Relaxed structures: HgZnSSe

In HgZnSSe, every Hg atom was replaced by Mg or Cd. Each began in the structure of HgZnSSe, and the atoms and the lattice relaxed within its symmetry.

MgZnSSe (R3m), relaxed in PBEsol:
{"group": "R3m", "cell": {"a": 3.981, "c": 78.562}, "sites": [["Mg", "3a", 0, 0, 0.3731], ["Mg", "3a", 0, 0, 0.6233], ["Mg", "3a", 0, 0, 0.752], ["Mg", "3a", 0, 0, 0.8769], ["S", "3a", 0, 0, 0.0296], ["S", "3a", 0, 0, 0.2797], ["S", "3a", 0, 0, 0.7832], ["S", "3a", 0, 0, 0.9081], ["Se", "3a", 0, 0, 0.1562], ["Se", "3a", 0, 0, 0.4058], ["Se", "3a", 0, 0, 0.5308], ["Se", "3a", 0, 0, 0.6561], ["Zn", "3a", 0, 0, 0.0001], ["Zn", "3a", 0, 0, 0.1252], ["Zn", "3a", 0, 0, 0.2502], ["Zn", "3a", 0, 0, 0.4999]]}

CdZnSSe (R3m), relaxed in PBEsol:
{"group": "R3m", "cell": {"a": 4.032, "c": 79.999}, "sites": [["Cd", "3a", 0, 0, 0.3732], ["Cd", "3a", 0, 0, 0.6235], ["Cd", "3a", 0, 0, 0.7531], ["Cd", "3a", 0, 0, 0.877], ["S", "3a", 0, 0, 0.0284], ["S", "3a", 0, 0, 0.2788], ["S", "3a", 0, 0, 0.7844], ["S", "3a", 0, 0, 0.9084], ["Se", "3a", 0, 0, 0.1564], ["Se", "3a", 0, 0, 0.4058], ["Se", "3a", 0, 0, 0.5299], ["Se", "3a", 0, 0, 0.6563], ["Zn", "3a", 0, 0, 0.1259], ["Zn", "3a", 0, 0, 0.2498], ["Zn", "3a", 0, 0, 0.4995], ["Zn", "3a", 0, 0, 0.9996]]}

CdZnSSe (R3m), held on the lattice of HgZnSSe, relaxed in PBEsol:
{"group": "R3m", "cell": {"a": 4.047, "c": 80.412}, "sites": [["Cd", "3a", 0, 0, 0.123], ["Cd", "3a", 0, 0, 0.247], ["Cd", "3a", 0, 0, 0.3765], ["Cd", "3a", 0, 0, 0.6268], ["S", "3a", 0, 0, 0.0917], ["S", "3a", 0, 0, 0.2156], ["S", "3a", 0, 0, 0.7212], ["S", "3a", 0, 0, 0.9716], ["Se", "3a", 0, 0, 0.3437], ["Se", "3a", 0, 0, 0.4701], ["Se", "3a", 0, 0, 0.5942], ["Se", "3a", 0, 0, 0.8436], ["Zn", "3a", 0, 0, 0.0004], ["Zn", "3a", 0, 0, 0.5004], ["Zn", "3a", 0, 0, 0.7501], ["Zn", "3a", 0, 0, 0.8741]]}
